Relaxed structures: Ga2AlP2Sb

In Ga2AlP2Sb, every Sb atom was replaced by N or Bi. Each began in the structure of Ga2AlP2Sb, and the atoms and the lattice relaxed within its symmetry.

Ga2AlP2Sb (Imm2), relaxed in PBEsol (Quantum ESPRESSO):
{"group": "Imm2", "cell": {"a": 4.003, "b": 12.022, "c": 5.673}, "sites": [["Al", "2a", 0, 0, 0.9618], ["Ga", "4d", 0, 0.3201, 0.0177], ["P", "4d", 0, 0.17, 0.7492], ["Sb", "2b", 0, 0.5, 0.7545]]}

Ga2AlP2Sb (Imm2), relaxed in BEEF-vdW (VASP):
{"group": "Imm2", "cell": {"a": 4.069, "b": 12.198, "c": 5.759}, "sites": [["Al", "2a", 0, 0, 0.0389], ["Ga", "4d", 0, 0.3205, 0.9822], ["P", "4d", 0, 0.1691, 0.249], ["Sb", "2b", 0, 0.5, 0.2487]]}

Ga2AlP2N (Imm2), relaxed in PBEsol (Quantum ESPRESSO):
{"group": "Imm2", "cell": {"a": 3.586, "b": 10.939, "c": 5.057}, "sites": [["Al", "2a", 0, 0, 0.937], ["Ga", "4d", 0, 0.353, 0.0307], ["N", "2b", 0, 0.5, 0.2607], ["P", "4d", 0, 0.1621, 0.2454]]}

Ga2AlP2N (Imm2), relaxed in BEEF-vdW (VASP):
{"group": "Imm2", "cell": {"a": 3.623, "b": 11.068, "c": 5.134}, "sites": [["Al", "2a", 0, 0, 0.9407], ["Ga", "4d", 0, 0.3525, 0.0292], ["N", "2b", 0, 0.5, 0.2619], ["P", "4d", 0, 0.1616, 0.2445]]}

Ga2AlP2N (Imm2), relaxed in r2SCAN (VASP):
{"group": "Imm2", "cell": {"a": 3.589, "b": 10.951, "c": 5.071}, "sites": [["Al", "2a", 0, 0, 0.9383], ["Ga", "4d", 0, 0.3527, 0.03], ["N", "2b", 0, 0.5, 0.2608], ["P", "4d", 0, 0.1619, 0.2455]]}

Ga2AlP2Bi (Imm2), relaxed in BEEF-vdW (VASP):
{"group": "Imm2", "cell": {"a": 4.11, "b": 12.335, "c": 5.838}, "sites": [["Al", "2a", 0, 0, 0.0492], ["Bi", "2b", 0, 0.5, 0.2479], ["Ga", "4d", 0, 0.3164, 0.9774], ["P", "4d", 0, 0.1697, 0.249]]}

Ga2AlP2Bi (Imm2), relaxed in r2SCAN (VASP):
{"group": "Imm2", "cell": {"a": 4.048, "b": 12.162, "c": 5.75}, "sites": [["Al", "2a", 0, 0, 0.9529], ["Bi", "2b", 0, 0.5, 0.7539], ["Ga", "4d", 0, 0.3169, 0.0218], ["P", "4d", 0, 0.1703, 0.7498]]}

Ga2AlP2Bi (Imm2), held on the lattice of Ga2AlP2Sb, relaxed in PBEsol (Quantum ESPRESSO):
{"group": "Imm2", "cell": {"a": 4.005, "b": 12.022, "c": 5.67}, "sites": [["Al", "2a", 0, 0, 0.0483], ["Bi", "2b", 0, 0.5, 0.244], ["Ga", "4d", 0, 0.3161, 0.9771], ["P", "4d", 0, 0.1707, 0.2517]]}

Ga2AlP2Bi (Imm2), held on the lattice of Ga2AlP2Sb, relaxed in BEEF-vdW (VASP):
{"group": "Imm2", "cell": {"a": 4.07, "b": 12.198, "c": 5.758}, "sites": [["Al", "2a", 0, 0, 0.9505], ["Bi", "2b", 0, 0.5, 0.7528], ["Ga", "4d", 0, 0.3163, 0.0231], ["P", "4d", 0, 0.1699, 0.7502]]}

Ga2AlP2Bi (Imm2), held on the lattice of Ga2AlP2Sb, relaxed in r2SCAN (VASP):
{"group": "Imm2", "cell": {"a": 4.017, "b": 12.052, "c": 5.689}, "sites": [["Al", "2a", 0, 0, 0.9525], ["Bi", "2b", 0, 0.5, 0.7543], ["Ga", "4d", 0, 0.3168, 0.0223], ["P", "4d", 0, 0.1705, 0.7492]]}
